Relaxed structures: TiBiFe2O6

In TiBiFe2O6, every Fe atom was replaced by Al or Mn. Each began in the structure of TiBiFe2O6, and the atoms and the lattice relaxed within its symmetry.

TiBiMn2O6 (R3), spin-polarized, unstable to distortion according to a learned potential, relaxed in PBEsol (VASP):
{"group": "R3", "cell": {"a": 5.239, "c": 14.49}, "sites": [["Bi", "3a", 0, 0, 0.9966], ["Mn", "3a", 0, 0, 0.2094], ["Mn", "3a", 0, 0, 0.7272], ["O", "9b", 0.011, 0.6892, 0.1245], ["O", "9b", 0.0841, 0.3518, 0.2772], ["Ti", "3a", 0, 0, 0.5156]]}

TiBiAl2O6 (R3), held on the lattice of TiBiFe2O6, spin-polarized, relaxed in PBEsol (VASP):
{"group": "R3", "cell": {"a": 5.27, "c": 14.056}, "sites": [["Al", "3a", 0, 0, 0.2785], ["Al", "3a", 0, 0, 0.7874], ["Bi", "3a", 0, 0, 0.0078], ["O", "9b", 0.008, 0.6245, 0.5449], ["O", "9b", 0.0174, 0.4454, 0.051], ["Ti", "3a", 0, 0, 0.4845]]}
